Relaxed structures from a DFT study of Zn on Si's site in Si3N4 (P63/m)

They can include metastable forms and reference structures, such as a clean host or a free molecule. Learned potentials proposed many of the starting structures, and made any amorphous part.

A periodic cell (N48Si35Zn, net moment 2 μB), relaxed in DD-RSH-CAM:
84
Lattice="3.8028 -6.5866 5.8122 -7.6055 0 5.8122 -3.8028 -6.5866 -5.8122" pbc="T T T"
N -2.806 -8.751 -2.175
N -2.39 -4.597 -2.172
N -6.265 -6.417 -2.145
N -1.107 -11.062 -0.905
Si -3.601 -9.289 -0.727
N -5.182 -8.567 -0.721
N -9.013 -6.816 -0.735
N -1.441 -6.771 -0.73
Si -6.187 -5.441 -0.725
Si -1.577 -5.04 -0.716
N -4.782 -4.435 -0.684
N -1.392 -1.963 -0.741
Zn -0.311 -10.522 0.728
N -7.597 -8.777 0.734
N -2.799 -8.759 0.729
N 0.026 -8.585 0.73
Si -6.007 -8.104 0.73
Si -8.981 -7.753 0.728
Si -1.466 -7.668 0.733
N -6.188 -6.379 0.738
N -2.398 -4.598 0.739
Si -3.988 -3.914 0.74
N -3.802 -2.2 0.709
Si -2.219 -1.502 0.722
Si -2.446 -12.039 2.209
Si -5.406 -11.666 2.161
N -3.831 -10.991 2.168
Si -3.602 -9.287 2.184
N -5.188 -8.561 2.19
N -9.003 -6.818 2.197
N -1.45 -6.771 2.193
Si -6.185 -5.435 2.183
Si 1.407 -5.396 2.187
Si -9.118 -5.105 2.245
Si -1.575 -5.043 2.193
N -7.564 -4.39 2.207
N -4.794 -4.417 2.183
N 0.013 -4.376 2.182
Si -7.384 -2.674 2.182
Si 0.2 -2.659 2.181
N -1.386 -1.963 2.178
N -1.101 -11.079 2.356
N -6.209 -11.204 3.622
Si -7.822 -10.526 3.628
Si -0.22 -10.544 3.641
N -2.801 -8.754 3.629
N -0.016 -8.806 3.561
Si -6.014 -8.102 3.643
Si 1.569 -8.114 3.612
Si -1.392 -7.752 3.624
N -6.181 -6.374 3.641
N 1.339 -6.412 3.588
N -2.418 -4.61 3.636
Si -3.995 -3.909 3.626
N -6.593 -2.168 3.631
N -3.807 -2.205 3.616
Si -2.221 -1.528 3.641
Si -5.181 -1.169 3.617
N -7.604 -8.783 3.714
Si -9.002 -7.762 3.655
Si -5.317 -11.692 5.016
N -3.763 -10.975 5.065
Si -3.58 -9.262 5.081
N -5.172 -8.556 5.096
N -1.419 -6.81 5.077
Si -6.2 -5.393 5.076
Si 1.359 -5.449 5.051
Si -1.6 -5.082 5.085
N -7.592 -4.375 5.091
N -4.81 -4.379 5.064
N -0.028 -4.406 5.088
Si -7.407 -2.655 5.083
N -6.049 -11.271 6.538
N -2.785 -8.771 6.538
Si -5.932 -8.002 6.536
Si -1.378 -7.751 6.53
N 1.379 -6.381 6.534
N -6.109 -6.306 6.53
N -2.44 -4.634 6.526
Si -4.004 -3.906 6.52
N -6.6 -2.155 6.538
N -5.174 -8.562 7.976
N -1.419 -6.807 7.98
N -4.8 -4.383 7.96

A periodic cell (N48Si35Zn, charge -1, net moment 1 μB), relaxed in DD-RSH-CAM:
84
Lattice="3.8028 -6.5866 5.8122 -7.6055 0 5.8122 -3.8028 -6.5866 -5.8122" pbc="T T T"
N -2.8 -8.743 -2.176
N -6.25 -6.423 -2.15
N -2.39 -4.604 -2.185
N -1.142 -11.028 -0.913
Si -3.592 -9.29 -0.729
N -5.177 -8.57 -0.722
N -8.978 -6.818 -0.747
N -1.433 -6.773 -0.729
Si -6.19 -5.438 -0.729
Si -1.576 -5.043 -0.736
N -4.773 -4.438 -0.688
N -1.38 -1.961 -0.739
Zn -0.255 -10.596 0.728
N -7.595 -8.781 0.732
N -2.8 -8.753 0.729
N 0.03 -8.6 0.731
Si -6.007 -8.106 0.73
Si -8.973 -7.729 0.726
Si -1.455 -7.677 0.729
N -6.175 -6.383 0.735
N -2.39 -4.601 0.735
Si -3.984 -3.921 0.735
N -3.793 -2.204 0.709
Si -2.212 -1.5 0.721
Si -2.447 -12.032 2.212
Si -5.413 -11.67 2.18
N -3.839 -10.994 2.163
Si -3.595 -9.292 2.185
N -5.181 -8.562 2.187
N -8.969 -6.82 2.204
N -1.443 -6.775 2.19
Si -6.192 -5.434 2.183
Si 1.414 -5.399 2.185
Si -9.153 -5.082 2.162
Si -1.566 -5.047 2.189
N -7.553 -4.397 2.225
N -4.785 -4.426 2.18
N 0.02 -4.374 2.185
Si -7.378 -2.69 2.18
Si 0.213 -2.655 2.178
N -1.377 -1.969 2.175
N -1.136 -11.041 2.367
N -6.214 -11.218 3.636
Si -7.816 -10.528 3.64
Si -0.212 -10.545 3.633
N -2.799 -8.75 3.631
N -0.007 -8.802 3.564
Si -6.004 -8.103 3.644
Si 1.578 -8.112 3.613
Si -8.984 -7.755 3.647
Si -1.387 -7.756 3.624
N -6.171 -6.375 3.643
N 1.34 -6.41 3.59
N -2.416 -4.618 3.634
Si -3.994 -3.916 3.623
N -6.582 -2.173 3.631
N -3.794 -2.215 3.61
Si -2.213 -1.531 3.639
Si -5.168 -1.169 3.626
N -7.593 -8.786 3.721
N -3.751 -10.983 5.043
Si -5.352 -11.67 5.099
Si -3.578 -9.279 5.083
N -5.152 -8.537 5.09
N -1.414 -6.814 5.08
Si -6.199 -5.399 5.079
Si 1.358 -5.442 5.051
Si -1.6 -5.086 5.089
N -7.588 -4.375 5.095
N -4.805 -4.384 5.065
N -0.033 -4.407 5.087
Si -7.392 -2.655 5.084
N -6.052 -11.255 6.538
N -2.775 -8.775 6.537
Si -5.923 -8.023 6.538
Si -1.373 -7.756 6.535
N 1.383 -6.379 6.535
N -6.11 -6.316 6.532
N -2.442 -4.645 6.531
Si -4.001 -3.906 6.524
N -6.587 -2.153 6.538
N -5.152 -8.537 7.988
N -1.411 -6.81 7.983
N -4.797 -4.382 7.962

A periodic cell (N48Si35Zn, charge -2), relaxed in DD-RSH-CAM:
84
Lattice="3.8028 -6.5866 5.8122 -7.6055 0 5.8122 -3.8028 -6.5866 -5.8122" pbc="T T T"
N -2.801 -8.744 -2.181
N -2.399 -4.594 -2.188
N -6.256 -6.423 -2.149
N -1.136 -11.028 -0.916
Si -3.58 -9.282 -0.722
N -5.175 -8.567 -0.722
N -8.986 -6.818 -0.744
N -1.453 -6.768 -0.738
Si -6.199 -5.437 -0.727
Si -1.586 -5.053 -0.74
N -4.78 -4.448 -0.675
N -1.38 -1.955 -0.735
Zn -0.256 -10.505 0.728
N -7.597 -8.781 0.711
N -2.795 -8.749 0.727
N 0.022 -8.581 0.736
Si -6.006 -8.108 0.732
Si -8.977 -7.732 0.728
Si -1.375 -7.714 0.728
N -6.185 -6.384 0.738
N -2.393 -4.591 0.733
Si -3.987 -3.918 0.741
N -3.799 -2.199 0.733
Si -2.215 -1.499 0.722
Si -2.441 -12.024 2.212
Si -5.412 -11.662 2.184
N -3.836 -10.989 2.164
Si -3.584 -9.281 2.177
N -5.176 -8.56 2.184
N -8.98 -6.815 2.198
N -1.467 -6.77 2.195
Si -6.203 -5.434 2.188
Si 1.405 -5.415 2.177
Si -9.165 -5.077 2.162
Si -1.576 -5.058 2.188
N -7.56 -4.393 2.22
N -4.79 -4.429 2.185
N 0.012 -4.379 2.184
Si -7.398 -2.68 2.181
Si 0.211 -2.663 2.18
N -1.378 -1.963 2.178
N -1.128 -11.043 2.371
N -6.223 -11.214 3.634
Si -7.828 -10.517 3.626
Si -0.221 -10.533 3.645
N -7.599 -8.789 3.628
N -2.798 -8.75 3.632
Si -6.014 -8.116 3.645
Si 1.566 -8.123 3.609
Si -8.979 -7.752 3.647
Si -1.384 -7.751 3.622
N -6.177 -6.381 3.641
N 1.335 -6.414 3.593
N -2.418 -4.606 3.638
Si -3.998 -3.913 3.627
N -6.584 -2.174 3.633
N -3.799 -2.211 3.611
Si -2.215 -1.531 3.642
Si -5.174 -1.165 3.627
N -0.016 -8.803 3.657
N -3.758 -10.98 5.047
Si 1.363 -5.438 5.047
Si -5.362 -11.666 5.097
Si -3.594 -9.269 5.08
N -5.161 -8.541 5.089
N -1.428 -6.806 5.086
Si -6.207 -5.413 5.083
Si -1.601 -5.08 5.09
N -7.595 -4.379 5.093
N -4.814 -4.387 5.064
N -0.033 -4.402 5.088
Si -7.4 -2.661 5.083
N -6.068 -11.265 6.535
N -2.78 -8.777 6.538
Si -6.023 -8.065 6.537
Si -1.382 -7.754 6.535
N 1.382 -6.375 6.535
N -6.112 -6.32 6.529
N -2.442 -4.637 6.534
Si -4.008 -3.907 6.521
N -6.591 -2.159 6.537
N -5.16 -8.54 7.988
N -1.421 -6.806 7.985
N -4.807 -4.393 7.951

A periodic cell (N48Si35Zn, charge -4), relaxed in DD-RSH-CAM:
84
Lattice="3.8028 -6.5866 5.8122 -7.6055 0 5.8122 -3.8028 -6.5866 -5.8122" pbc="T T T"
N -2.648 -8.716 -2.178
N -6.212 -6.488 -2.154
N -2.41 -4.594 -2.182
N -1.118 -11.06 -0.928
Si -3.781 -9.231 -0.949
N -1.399 -1.93 -0.814
N -8.968 -6.839 -0.732
N -1.403 -6.744 -0.729
Si -6.204 -5.492 -0.741
Si -1.586 -5.04 -0.73
N -4.797 -4.463 -0.681
N -5.243 -8.448 -0.518
Si -2.272 -1.435 0.598
Zn -0.275 -10.501 0.72
N -2.827 -8.767 0.666
N 0.017 -8.575 0.732
Si -1.424 -7.751 0.706
N -2.423 -4.607 0.736
Si -4.005 -3.915 0.732
N -3.831 -2.2 0.669
N -7.639 -8.775 0.782
Si -9.046 -7.755 0.762
N -6.244 -6.336 0.791
Si -6.073 -8.051 0.85
N -1.44 -1.831 1.965
Si -3.587 -9.282 2.118
Si -2.448 -12.068 2.218
Si -5.408 -11.677 2.183
N -3.84 -11.001 2.173
N -5.171 -8.537 2.243
N -8.937 -6.785 2.206
N -1.494 -6.797 2.182
Si -6.23 -5.393 2.212
Si 1.37 -5.38 2.17
Si -9.17 -5.069 2.165
Si -1.59 -5.085 2.189
N -4.811 -4.406 2.186
N -0.026 -4.387 2.169
Si -7.395 -2.649 2.207
N -7.583 -4.353 2.251
N -1.129 -11.074 2.361
Si -0.002 -2.629 2.426
N -6.22 -11.235 3.635
Si -7.823 -10.509 3.627
Si -0.237 -10.546 3.639
N -2.805 -8.781 3.619
N -0.03 -8.81 3.627
Si 1.542 -8.099 3.569
Si -1.409 -7.767 3.609
N 1.293 -6.395 3.572
N -2.469 -4.688 3.635
Si -4 -3.917 3.631
N -3.723 -2.248 3.614
Si -1.999 -1.696 3.633
Si -5.093 -1.196 3.64
N -7.534 -8.783 3.655
Si -5.975 -8.094 3.685
Si -8.898 -7.727 3.654
N -6.182 -6.354 3.663
N -6.559 -2.159 3.651
N -3.759 -11.003 5.042
Si 1.319 -5.385 5.023
Si -5.36 -11.694 5.1
Si -3.587 -9.293 5.076
N -5.135 -8.524 5.118
N -1.458 -6.822 5.078
Si -6.228 -5.378 5.1
Si -1.616 -5.093 5.083
N -4.823 -4.372 5.075
N -0.076 -4.393 5.072
N -7.609 -4.343 5.097
Si -7.403 -2.613 5.133
N -6.073 -11.273 6.533
N -2.789 -8.785 6.545
Si -6.033 -8.045 6.537
Si -1.398 -7.76 6.528
N -6.121 -6.304 6.528
N 1.305 -6.329 6.479
N -2.461 -4.658 6.539
Si -4.02 -3.896 6.537
N -6.648 -2.142 6.593
N -5.161 -8.513 7.973
N -1.403 -6.825 7.988
N -4.807 -4.404 7.963
